Relaxed structures: MnNiP

Biaxial strain was applied to MnNiP in the (10-10) plane. Positive strain is tensile. Indices refer to the conventional cell of the ordered crystal (P-62m). The atoms and the rest of the lattice relaxed, so that the only stress is the imposed one.

MnNiP (P-62m), +0.8% biaxial strain in the (10-10) plane, spin-polarized, relaxed in PBEsol (VASP):
{"group": "Amm2", "cell": {"a": 3.428, "b": 9.945, "c": 5.83}, "sites": [["Mn", "2a", 0, 0, 0.3992], ["Mn", "4d", 0, 0.2004, 0.8014], ["Ni", "2b", 0.5, 0, 0.7427], ["Ni", "4e", 0.5, 0.1285, 0.1286], ["P", "2a", 0, 0, 0.0002], ["P", "4e", 0.5, 0.1663, 0.499]]}

MnNiP (P-62m), +1.6% biaxial strain in the (10-10) plane, spin-polarized, relaxed in PBEsol (VASP):
{"group": "Amm2", "cell": {"a": 3.455, "b": 9.878, "c": 5.876}, "sites": [["Mn", "2a", 0, 0, 0.3986], ["Mn", "4d", 0, 0.2009, 0.8027], ["Ni", "2b", 0.5, 0, 0.7427], ["Ni", "4e", 0.5, 0.1285, 0.1285], ["P", "2a", 0, 0, 0.0005], ["P", "4e", 0.5, 0.1658, 0.4979]]}

MnNiP (P-62m), +2.4% biaxial strain in the (10-10) plane, spin-polarized, relaxed in PBEsol (VASP):
{"group": "Amm2", "cell": {"a": 3.482, "b": 9.816, "c": 5.922}, "sites": [["Mn", "2a", 0, 0, 0.398], ["Mn", "4d", 0, 0.2014, 0.804], ["Ni", "2b", 0.5, 0, 0.7428], ["Ni", "4e", 0.5, 0.1285, 0.1283], ["P", "2a", 0, 0, 0.0011], ["P", "4e", 0.5, 0.1653, 0.4968]]}

MnNiP (P-62m), +2.4% biaxial strain in the (10-10) plane, other dimensions held, spin-polarized, relaxed in PBEsol (VASP):
{"group": "Amm2", "cell": {"a": 3.482, "b": 10.017, "c": 5.922}, "sites": [["Mn", "2a", 0, 0, 0.3975], ["Mn", "4d", 0, 0.2001, 0.8032], ["Ni", "2b", 0.5, 0, 0.7413], ["Ni", "4e", 0.5, 0.1288, 0.129], ["P", "2a", 0, 0, 0], ["P", "4e", 0.5, 0.1662, 0.4984]]}
